Relaxed structures: HfNbSnS6

In HfNbSnS6, every Nb atom was replaced by Ti, Mo or Pt. Each began in the structure of HfNbSnS6, and the atoms and the lattice relaxed within its symmetry.

HfNbSnS6 (Cm), relaxed in r2SCAN+D3(BJ) (VASP):
{"group": "Cm", "cell": {"a": 13.253, "b": 3.542, "c": 8.587, "beta": 104.39}, "sites": [["Hf", "2a", 0.4943, 0.5, 0.9967], ["Nb", "2a", 0.338, 0, 0.6761], ["S", "2a", 0.0253, 0.5, 0.8002], ["S", "2a", 0.149, 0, 0.5365], ["S", "2a", 0.19, 0, 0.1274], ["S", "2a", 0.302, 0.5, 0.8585], ["S", "2a", 0.3645, 0.5, 0.485], ["S", "2a", 0.4687, 0, 0.1901], ["Sn", "2a", 0.1682, 0.5, 0.3296]]}

HfTiSnS6 (Cm), relaxed in rev-vdW-DF2 (VASP):
{"group": "Cm", "cell": {"a": 13.251, "b": 3.567, "c": 8.474, "beta": 104.4}, "sites": [["Hf", "2a", 0.4867, 0.5, 0.0007], ["S", "2a", 0.0249, 0.5, 0.8071], ["S", "2a", 0.15, 0, 0.5396], ["S", "2a", 0.1889, 0, 0.1292], ["S", "2a", 0.3022, 0.5, 0.8418], ["S", "2a", 0.3681, 0.5, 0.483], ["S", "2a", 0.4645, 0, 0.1975], ["Sn", "2a", 0.1684, 0.5, 0.3352], ["Ti", "2a", 0.3463, 0, 0.6659]]}

HfMoSnS6 (Cm), unstable to distortion according to a learned potential, relaxed in rev-vdW-DF2 (VASP):
{"group": "Cm", "cell": {"a": 13.003, "b": 3.503, "c": 8.549, "beta": 103.86}, "sites": [["Hf", "2a", 0.4921, 0.5, 0.9902], ["Mo", "2a", 0.3314, 0, 0.6842], ["S", "2a", 0.0254, 0.5, 0.7951], ["S", "2a", 0.1529, 0, 0.5435], ["S", "2a", 0.1934, 0, 0.1139], ["S", "2a", 0.2956, 0.5, 0.8618], ["S", "2a", 0.3679, 0.5, 0.4977], ["S", "2a", 0.4678, 0, 0.1918], ["Sn", "2a", 0.1736, 0.5, 0.3218]]}

HfPtSnS6 (Cm), relaxed in rev-vdW-DF2 (VASP):
{"group": "Cm", "cell": {"a": 13.331, "b": 3.619, "c": 8.173, "beta": 104.44}, "sites": [["Hf", "2a", 0.4867, 0.5, 0.9814], ["Pt", "2a", 0.3366, 0, 0.6786], ["S", "2a", 0.0257, 0.5, 0.7937], ["S", "2a", 0.1561, 0, 0.5458], ["S", "2a", 0.1911, 0, 0.1184], ["S", "2a", 0.2971, 0.5, 0.8556], ["S", "2a", 0.3641, 0.5, 0.5], ["S", "2a", 0.4725, 0, 0.1996], ["Sn", "2a", 0.17, 0.5, 0.3269]]}
